Relaxed structures: BaScAgS2Se

Films of BaScAgS2Se with (110) faces were cut to different thicknesses. Each has the bulk's composition, and bare surfaces. Indices refer to the conventional cell of the ordered crystal (Cmcm). The in-plane lattice was held at the bulk's, and all atoms relaxed.

BaScAgS2Se (Cmcm), relaxed in PBEsol:
{"group": "Cmcm", "cell": {"a": 3.994, "b": 13.687, "c": 10.084}, "sites": [["Ag", "4c", 0, 0.465, 0.75], ["Ba", "4c", 0, 0.2417, 0.25], ["S", "8f", 0, 0.3732, 0.543], ["Sc", "4a", 0, 0, 0], ["Se", "4c", 0, 0.0817, 0.75]]}

BaScAgS2Se (Cmcm), relaxed in r2SCAN+rVV10:
{"group": "Cmcm", "cell": {"a": 4.031, "b": 13.765, "c": 10.201}, "sites": [["Ag", "4c", 0, 0.4625, 0.75], ["Ba", "4c", 0, 0.2438, 0.25], ["S", "8f", 0, 0.373, 0.5418], ["Sc", "4a", 0, 0, 0], ["Se", "4c", 0, 0.0792, 0.75]]}

The (110) surface of BaScAgS2Se (Cmcm), 3.8 Å film, relaxed in HSE06:
12
Lattice="10.272 0 0 0 7.2241 0 0 0 16.5671" pbc="T T F"
Ag 7.704 7.069 6.716
S 5.478 6.175 7.195
S 9.93 6.175 7.195
Se 2.568 0.914 7.54
Ba 2.568 4.924 7.593
Sc 0 1.134 8.284
Sc 5.136 1.134 8.284
Se 7.704 1.355 9.028
Ba 7.704 4.57 8.974
S 0.342 3.318 9.372
S 4.794 3.318 9.372
Ag 2.568 2.424 9.851

The (110) surface of BaScAgS2Se (Cmcm), 3.8 Å film, relaxed in PBEsol:
12
Lattice="10.0833 0 0 0 7.129 0 0 0 16.5671" pbc="T T F"
Ag 7.562 7.032 6.913
S 5.382 6.059 7.203
S 9.743 6.059 7.203
Se 2.521 0.937 7.398
Ba 2.521 4.864 7.556
Sc 0 1.12 8.284
Sc 5.042 1.12 8.284
Ba 7.562 4.504 9.011
Se 7.562 1.302 9.169
S 0.34 3.309 9.364
S 4.701 3.309 9.364
Ag 2.521 2.337 9.654

The (110) surface of BaScAgS2Se (Cmcm), 3.8 Å film, relaxed in r2SCAN:
12
Lattice="10.2709 0 0 0 7.2237 0 0 0 16.5671" pbc="T T F"
Ag 7.703 7.055 6.782
S 5.475 6.169 7.179
S 9.932 6.169 7.179
Se 2.568 0.939 7.493
Ba 2.568 4.929 7.567
Sc 0 1.134 8.284
Sc 5.135 1.134 8.284
Ba 7.703 4.564 9
Se 7.703 1.33 9.074
S 0.339 3.324 9.389
S 4.796 3.324 9.389
Ag 2.568 2.437 9.785

The (110) surface of BaScAgS2Se (Cmcm), 3.8 Å film, relaxed in r2SCAN+rVV10:
12
Lattice="10.2016 0 0 0 7.1715 0 0 0 16.5671" pbc="T T F"
Ag 7.651 7.03 6.794
S 5.438 6.113 7.169
S 9.865 6.113 7.169
Se 2.55 0.957 7.451
Ba 2.55 4.877 7.556
Sc 0 1.126 8.284
Sc 5.101 1.126 8.284
Ba 7.651 4.547 9.011
Se 7.651 1.296 9.117
S 0.337 3.311 9.398
S 4.764 3.311 9.398
Ag 2.55 2.394 9.773

The (110) surface of BaScAgS2Se (Cmcm), 7.7 Å film, relaxed in HSE06:
24
Lattice="10.272 0 0 0 7.2241 0 0 0 20.4016" pbc="T T F"
Ag 7.704 6.855 6.427
S 5.459 6.103 7.136
S 9.949 6.103 7.136
Ba 2.568 4.811 7.392
Se 7.704 1.982 7.772
Se 2.568 0.774 7.87
Sc 5.221 0.917 8.495
Sc 10.187 0.917 8.495
Ba 7.704 4.843 9.041
S 0.415 3.403 9.622
S 4.721 3.403 9.622
Ag 2.568 2.147 10.123
Ag 7.704 1.257 10.278
S 5.551 0 10.779
S 9.857 0 10.779
Ba 2.568 5.785 11.361
Sc 0.085 2.486 11.907
Sc 5.051 2.486 11.907
Se 7.704 2.63 12.531
Se 2.568 1.421 12.629
Ba 7.704 5.817 13.01
S 0.323 4.524 13.266
S 4.813 4.524 13.266
Ag 2.568 3.772 13.975

The (110) surface of BaScAgS2Se (Cmcm), 7.7 Å film, relaxed in PBEsol:
24
Lattice="10.0833 0 0 0 7.129 0 0 0 20.4016" pbc="T T F"
Ag 7.562 6.782 6.72
S 5.358 5.944 7.218
S 9.767 5.944 7.218
Ba 2.521 4.634 7.418
Se 7.562 2.028 7.785
Se 2.521 0.681 7.938
Sc 5.147 0.881 8.509
Sc 9.978 0.881 8.509
Ba 7.562 4.768 9.229
S 0.455 3.382 9.615
S 4.586 3.382 9.615
Ag 2.521 2.071 10.141
Ag 7.562 1.288 10.26
S 5.497 7.106 10.786
S 9.628 7.106 10.786
Ba 2.521 5.72 11.173
Sc 0.105 2.477 11.893
Sc 4.937 2.477 11.893
Se 7.562 2.678 12.464
Se 2.521 1.331 12.616
Ba 7.562 5.854 12.984
S 0.316 4.544 13.184
S 4.726 4.544 13.184
Ag 2.521 3.706 13.682

The (110) surface of BaScAgS2Se (Cmcm), 7.7 Å film, relaxed in r2SCAN:
24
Lattice="10.2709 0 0 0 7.2237 0 0 0 20.4016" pbc="T T F"
Ag 7.703 6.825 6.545
S 5.454 6.07 7.14
S 9.953 6.07 7.14
Ba 2.568 4.748 7.381
Se 7.703 1.999 7.748
Se 2.568 0.723 7.933
Sc 5.231 0.894 8.484
Sc 10.176 0.894 8.484
Ba 7.703 4.819 9.126
S 0.44 3.415 9.628
S 4.696 3.415 9.628
Ag 7.703 1.264 10.244
Ag 2.568 2.139 10.158
S 5.575 7.212 10.774
S 9.831 7.212 10.774
Ba 2.568 5.808 11.275
Sc 0.095 2.509 11.918
Sc 5.04 2.509 11.918
Se 7.703 2.681 12.468
Se 2.568 1.404 12.654
Ba 7.703 5.88 13.02
S 0.318 4.557 13.262
S 4.817 4.557 13.262
Ag 2.568 3.802 13.856

The (110) surface of BaScAgS2Se (Cmcm), 7.7 Å film, relaxed in r2SCAN+rVV10:
24
Lattice="10.2016 0 0 0 7.1715 0 0 0 20.4016" pbc="T T F"
Ag 7.651 6.79 6.581
S 5.414 6.009 7.158
S 9.889 6.009 7.158
Ba 2.55 4.681 7.391
Se 7.651 2.016 7.749
Se 2.55 0.766 7.878
Sc 5.196 0.903 8.474
Sc 10.106 0.903 8.474
Ba 7.651 4.813 9.168
S 0.439 3.402 9.646
S 4.662 3.402 9.646
Ag 7.651 1.293 10.247
Ag 2.55 2.086 10.155
S 5.54 7.148 10.755
S 9.763 7.148 10.755
Ba 2.55 5.738 11.233
Sc 0.095 2.476 11.928
Sc 5.005 2.476 11.928
Se 7.651 2.612 12.524
Se 2.55 1.362 12.653
Ba 7.651 5.869 13.01
S 0.313 4.541 13.243
S 4.788 4.541 13.243
Ag 2.55 3.76 13.82

The (110) surface of BaScAgS2Se (Cmcm), 11.5 Å film, relaxed in HSE06:
36
Lattice="10.272 0 0 0 7.2241 0 0 0 24.236" pbc="T T F"
Ag 7.704 6.912 6.457
S 5.433 6.171 7.173
S 9.975 6.171 7.173
Ba 2.568 4.847 7.335
Se 2.568 1.034 7.489
Se 7.704 2.072 7.674
Sc 5.193 1.042 8.432
Sc 10.215 1.042 8.432
Ba 7.704 4.891 9.057
S 0.463 3.418 9.78
S 4.673 3.418 9.78
Ag 2.568 1.993 9.884
Ag 7.704 1.278 10.154
S 5.586 0.048 10.728
S 9.822 0.048 10.728
Ba 2.568 5.424 11.274
Se 7.704 3.303 11.866
Sc 0 2.269 12.118
Sc 5.136 2.269 12.118
Se 2.568 1.235 12.37
Ba 7.704 6.338 12.962
S 0.45 4.49 13.508
S 4.686 4.49 13.508
Ag 2.568 3.26 14.082
Ag 7.704 2.545 14.352
S 5.599 1.12 14.456
S 9.809 1.12 14.456
Ba 2.568 6.871 15.179
Sc 0.057 3.496 15.804
Sc 5.079 3.496 15.804
Se 2.568 2.466 16.562
Se 7.704 3.504 16.747
Ba 7.704 6.916 16.901
S 0.297 5.591 17.063
S 4.839 5.591 17.063
Ag 2.568 4.85 17.779

The (110) surface of BaScAgS2Se (Cmcm), 11.5 Å film, relaxed in PBEsol:
36
Lattice="10.0833 0 0 0 7.129 0 0 0 24.236" pbc="T T F"
Ag 7.562 6.853 6.708
S 5.324 6.038 7.241
S 9.801 6.038 7.241
Ba 2.521 4.64 7.428
Se 2.521 1.062 7.496
Se 7.562 2.089 7.745
Sc 5.105 1.013 8.461
Sc 10.02 1.013 8.461
Ba 7.562 4.843 9.171
S 0.46 3.399 9.804
S 4.582 3.399 9.804
Ag 2.521 1.955 9.887
Ag 7.562 1.267 10.2
S 5.493 0.015 10.748
S 9.632 0.015 10.748
Ba 2.521 5.362 11.246
Se 7.562 3.262 11.895
Sc 0 2.239 12.118
Sc 5.042 2.239 12.118
Se 2.521 1.216 12.341
Ba 7.562 6.246 12.99
S 0.451 4.464 13.488
S 4.59 4.464 13.488
Ag 2.521 3.211 14.036
Ag 7.562 2.524 14.349
S 5.501 1.079 14.432
S 9.624 1.079 14.432
Ba 2.521 6.765 15.065
Sc 0.064 3.465 15.775
Sc 4.978 3.465 15.775
Se 2.521 2.389 16.491
Se 7.562 3.416 16.74
Ba 7.562 6.967 16.808
S 0.282 5.569 16.995
S 4.759 5.569 16.995
Ag 2.521 4.755 17.528

The (110) surface of BaScAgS2Se (Cmcm), 11.5 Å film, relaxed in r2SCAN:
36
Lattice="10.2709 0 0 0 7.2237 0 0 0 24.236" pbc="T T F"
Ag 7.703 6.895 6.545
S 5.425 6.148 7.164
S 9.981 6.148 7.164
Ba 2.568 4.758 7.343
Se 2.568 1.065 7.46
Se 7.703 2.075 7.67
Sc 5.194 1.027 8.414
Sc 10.212 1.027 8.414
Ba 7.703 4.883 9.09
S 0.47 3.426 9.782
S 4.666 3.426 9.782
Ag 2.568 1.968 9.865
Ag 7.703 1.256 10.144
S 5.586 0.033 10.719
S 9.821 0.033 10.719
Ba 2.568 5.445 11.252
Se 7.703 3.275 11.876
Sc 0 2.269 12.118
Sc 5.135 2.269 12.118
Se 2.568 1.263 12.36
Ba 7.703 6.316 12.984
S 0.45 4.505 13.517
S 4.685 4.505 13.517
Ag 2.568 3.281 14.092
Ag 7.703 2.57 14.371
S 5.605 1.112 14.454
S 9.801 1.112 14.454
Ba 2.568 6.878 15.146
Sc 0.059 3.511 15.822
Sc 5.077 3.511 15.822
Se 2.568 2.462 16.566
Se 7.703 3.472 16.776
Ba 7.703 7.003 16.893
S 0.29 5.614 17.072
S 4.846 5.614 17.072
Ag 2.568 4.866 17.691

The (110) surface of BaScAgS2Se (Cmcm), 11.5 Å film, relaxed in r2SCAN+rVV10:
36
Lattice="10.2016 0 0 0 7.1715 0 0 0 24.236" pbc="T T F"
Ag 7.651 6.843 6.572
S 5.384 6.081 7.183
S 9.918 6.081 7.183
Ba 2.55 4.683 7.364
Se 2.55 1.069 7.458
Se 7.651 2.068 7.686
Sc 5.16 1.016 8.421
Sc 10.142 1.016 8.421
Ba 7.651 4.86 9.122
S 0.462 3.405 9.787
S 4.639 3.405 9.787
Ag 2.55 1.938 9.869
Ag 7.651 1.24 10.155
S 5.542 0.012 10.727
S 9.76 0.012 10.727
Ba 2.55 5.416 11.235
Se 7.651 3.249 11.878
Sc 0 2.252 12.118
Sc 5.101 2.252 12.118
Se 2.55 1.256 12.358
Ba 7.651 6.26 13.001
S 0.441 4.493 13.509
S 4.659 4.493 13.509
Ag 2.55 3.264 14.081
S 5.563 1.099 14.449
S 9.74 1.099 14.449
Ag 7.651 2.567 14.367
Ba 2.55 6.816 15.114
Sc 0.059 3.489 15.815
Sc 5.042 3.489 15.815
Se 2.55 2.436 16.55
Se 7.651 3.436 16.778
Ba 7.651 6.993 16.872
S 0.283 5.596 17.053
S 4.818 5.596 17.053
Ag 2.55 4.834 17.664
